Relaxed structures: LiNaBi2Te4

The Na and Bi atoms of LiNaBi2Te4 were arranged in different patterns on the sites that they share. All patterns used one cell of 16 atoms with 6 of these sites, and the atoms and the lattice relaxed.

LiNaBi2Te4 (P2/m), relaxed in r2SCAN (VASP):
{"group": "P2/m", "cell": {"a": 7.702, "b": 4.445, "c": 7.787, "beta": 109.2}, "sites": [["Bi", "1f", 0, 0.5, 0.5], ["Bi", "1g", 0.5, 0, 0.5], ["Li", "1a", 0, 0, 0], ["Na", "1e", 0.5, 0.5, 0], ["Te", "2m", 0.2443, 0, 0.7476], ["Te", "2n", 0.2455, 0.5, 0.2497]]}

LiNaBi2Te4 (Imma), Imma order with 62% unlike pairs, unstable to distortion according to a learned potential, relaxed in PBEsol (VASP):
{"group": "Imma", "cell": {"a": 8.769, "b": 12.483, "c": 8.734}, "sites": [["Bi", "4b", 0, 0, 0.5], ["Bi", "4c", 0.25, 0.25, 0.25], ["Li", "4d", 0.25, 0.25, 0.75], ["Na", "4a", 0, 0, 0], ["Te", "4e", 0, 0.25, 0.5097], ["Te", "4e", 0, 0.25, 0.9932], ["Te", "8g", 0.25, 0.0019, 0.75]]}

LiNaBi2Te4 (Cmmm), relaxed in r2SCAN (VASP):
{"group": "Cmmm", "cell": {"a": 8.953, "b": 12.348, "c": 4.461}, "sites": [["Bi", "4f", 0.25, 0.25, 0.5], ["Li", "2a", 0, 0, 0], ["Na", "2b", 0, 0.5, 0], ["Te", "4h", 0.2374, 0, 0.5], ["Te", "4i", 0, 0.2386, 0]]}

LiNaBi2Te4 (Cmmm), relaxed in PBEsol (VASP):
{"group": "Cmmm", "cell": {"a": 8.86, "b": 12.246, "c": 4.407}, "sites": [["Bi", "4f", 0.25, 0.25, 0.5], ["Li", "2a", 0, 0, 0], ["Na", "2b", 0, 0.5, 0], ["Te", "4h", 0.2334, 0, 0.5], ["Te", "4i", 0, 0.2367, 0]]}

LiNaBi2Te4 (Imma), Imma order with 46% unlike pairs, relaxed in r2SCAN (VASP):
{"group": "Imma", "cell": {"a": 8.891, "b": 8.959, "c": 12.616}, "sites": [["Bi", "4b", 0, 0, 0.5], ["Bi", "4d", 0.25, 0.25, 0.75], ["Li", "4a", 0, 0, 0], ["Na", "4c", 0.25, 0.25, 0.25], ["Te", "8h", 0, 0.0036, 0.7519], ["Te", "8i", 0.2467, 0.25, 0.9982]]}

LiNaBi2Te4 (Imma), Imma order with 46% unlike pairs, relaxed in PBEsol (VASP):
{"group": "Imma", "cell": {"a": 8.779, "b": 8.863, "c": 12.468}, "sites": [["Bi", "4b", 0, 0, 0.5], ["Bi", "4c", 0.25, 0.25, 0.25], ["Li", "4a", 0, 0, 0], ["Na", "4d", 0.25, 0.25, 0.75], ["Te", "8h", 0, 0.003, 0.2469], ["Te", "8i", 0.2445, 0.25, 0.0016]]}
